HfNbN (Cmmm)

HfNbN was built from HfZrN (Cmmm; itself made from Hf2N by substitution) by replacing Zr by Nb.

The geometry is from r2SCAN (our DFT code, 500 eV cutoff) under symmetry constraints. Values from the hybrid HSE06 (our DFT code) follow a separate relaxation.

Computing times, on virtual CPUs of a shared AMD EPYC server
Method | k-points | One run
r2SCAN (our DFT code) | 8×8×12 | 62 s on 1 CPU
r2SCAN-L (VASP) | 8×8×12 | not given
r2SCAN+SOC (our DFT code) | 8×8×12 | 98 s on 2 CPUs
HISS (our DFT code) | 7×7×10 | 58 s on 6 CPUs
HSE06 (our DFT code) | 7×7×10 | 69 s on 6 CPUs
One run is the wall time to compute the 6-atom cell from scratch, at fixed geometry with those k-points, plus any analysis of its bands, orbitals and charges, which differs between methods.

The plasma energy is the unscreened one, from the bands' slopes on the Fermi surface, which was sampled on a fine grid of its own, and not on the k-mesh. It is not the plasmon's energy, which is shifted by transitions between bands. Among metals that have been measured, Drude fits to optical data mostly come within 10% of such values for simple and noble metals. They are up to about 40% lower for transition metals and their compounds, and lower still for strongly correlated ones. The mean over directions is a root mean square. Spin-orbit coupling can matter with Hf: in tests on metals with 5d elements, it lowered the plasma energy by 5% typically and 17% at most. The product ρλ of resistivity and mean free path follows from the Fermi surface alone, which was sampled on a fine grid of its own, and not on the k-mesh. It assumes one mean free path λ for all electrons, and gives neither ρ nor λ by itself. The smaller it is, the less resistivity a thin film's or wire's surfaces add. As a guide to real films it is rough: among metals that have been measured, fits to resistivity against thickness match it for some, and are larger for most, at times tenfold. The mean over directions is a harmonic one. Spin-orbit coupling can matter with Hf: in tests on W and Pt, it raised ρλ by 10 to 25%. HSE06 tends to make a metal's bands too wide and its moments too large, so a GGA is often nearer to measurement.

Method | Formation energy (eV/atom) | Volume per atom (Å³) | Drude plasma energy (mean over directions), in eV | Resistivity times mean free path, ρλ (mean over directions), in 10⁻¹⁶ Ω m²
r2SCAN | −1.146 | 14.48 | 4.69 | 11.6
HSE06 | −1.098 | 14.35 | n/a | n/a

It has no band gap in r2SCAN, and the states at the Fermi level are mainly Nb d and Hf d. It has none in HISS or HSE06 either.

At 0 K, PBEsol in our DFT code finds it unstable, with imaginary vibration at the zone centre (down to 56i cm⁻¹).

The crystal is orthorhombic (Cmmm). Its primitive cell in POSCAR format:
HfNbN
1.0
3.6287 -3.7538 0
3.6287 3.7538 0
0 0 3.1881
N Nb Hf
2 2 2
Direct
0 0 0
0.5 0.5 0.5
0.7933 0.7933 0.5
0.2067 0.2067 0.5
0.7093 0.2907 0
0.2907 0.7093 0